Relaxed structures: FeCo2NiB2

In FeCo2NiB2, a fraction x of the Ni atoms was replaced by Pt. Every composition used one cell of 12 atoms with 2 of these sites, and the atoms and the lattice relaxed.

FeCo2NiB2 (Fmm2), spin-polarized, relaxed in r2SCAN:
{"group": "Fmm2", "cell": {"a": 4.197, "b": 7.131, "c": 7.029}, "sites": [["B", "8b", 0.25, 0.25, 0.251], ["Co", "8c", 0, 0.1644, 0.9987], ["Fe", "4a", 0, 0, 0.667], ["Ni", "4a", 0, 0, 0.3338]]}

FeCo2NiB2 (Fmm2), spin-polarized, relaxed in HISS:
{"group": "Fmm2", "cell": {"a": 4.201, "b": 7.171, "c": 7.138}, "sites": [["B", "8b", 0.25, 0.25, 0.2509], ["Co", "8c", 0, 0.1617, 0.9994], ["Fe", "4a", 0, 0, 0.6679], ["Ni", "4a", 0, 0, 0.3316]]}

FeCo2NiB2 (Fmm2), spin-polarized, relaxed in HSE06:
{"group": "Fmm2", "cell": {"a": 4.13, "b": 7.33, "c": 7.192}, "sites": [["B", "8b", 0.25, 0.25, 0.2536], ["Co", "8c", 0, 0.1602, 0.0014], ["Fe", "4a", 0, 0, 0.6609], ["Ni", "4a", 0, 0, 0.3291]]}

Fe2Co4NiPtB4 (Amm2), spin-polarized, relaxed in PBEsol:
{"group": "Amm2", "cell": {"a": 4.313, "b": 7.106, "c": 7.051}, "sites": [["B", "8f", 0.2246, 0.2448, 0.2487], ["Co", "4d", 0, 0.1679, 0.0007], ["Co", "4e", 0.5, 0.1688, 0.497], ["Fe", "2a", 0, 0, 0.6597], ["Fe", "2b", 0.5, 0, 0.1825], ["Ni", "2a", 0, 0, 0.3343], ["Pt", "2b", 0.5, 0, 0.8335]]}

Fe2Co4NiPtB4 (Amm2), spin-polarized, relaxed in HISS:
{"group": "Amm2", "cell": {"a": 4.281, "b": 7.262, "c": 7.381}, "sites": [["B", "8f", 0.2315, 0.2427, 0.2531], ["Co", "4d", 0, 0.1732, 0.0068], ["Co", "4e", 0.5, 0.1617, 0.4969], ["Fe", "2a", 0, 0, 0.6457], ["Fe", "2b", 0.5, 0, 0.1734], ["Ni", "2a", 0, 0, 0.3302], ["Pt", "2b", 0.5, 0, 0.831]]}

Fe2Co4NiPtB4 (Amm2), spin-polarized, relaxed in HSE06:
{"group": "Amm2", "cell": {"a": 4.305, "b": 7.245, "c": 7.356}, "sites": [["B", "8f", 0.2268, 0.2432, 0.253], ["Co", "4d", 0, 0.1733, 0.0063], ["Co", "4e", 0.5, 0.163, 0.496], ["Fe", "2a", 0, 0, 0.6461], ["Fe", "2b", 0.5, 0, 0.1756], ["Ni", "2a", 0, 0, 0.3298], ["Pt", "2b", 0.5, 0, 0.8319]]}

FeCo2PtB2 (Fmm2), spin-polarized, relaxed in r2SCAN:
{"group": "Fmm2", "cell": {"a": 4.491, "b": 7.247, "c": 7.248}, "sites": [["B", "8b", 0.25, 0.25, 0.2555], ["Co", "8c", 0, 0.1701, 0.001], ["Fe", "4a", 0, 0, 0.323], ["Pt", "4a", 0, 0, 0.664]]}

FeCo2PtB2 (Fmm2), spin-polarized, relaxed in PBEsol:
{"group": "Fmm2", "cell": {"a": 4.433, "b": 7.185, "c": 7.145}, "sites": [["B", "8b", 0.25, 0.25, 0.2439], ["Co", "8c", 0, 0.1707, 0.9999], ["Fe", "4a", 0, 0, 0.6764], ["Pt", "4a", 0, 0, 0.336]]}

FeCo2PtB2 (Fmm2), spin-polarized, relaxed in HSE06:
{"group": "Fmm2", "cell": {"a": 4.486, "b": 7.286, "c": 7.401}, "sites": [["B", "8b", 0.25, 0.25, 0.2526], ["Co", "8c", 0, 0.1679, 0.0002], ["Fe", "4a", 0, 0, 0.328], ["Pt", "4a", 0, 0, 0.6664]]}
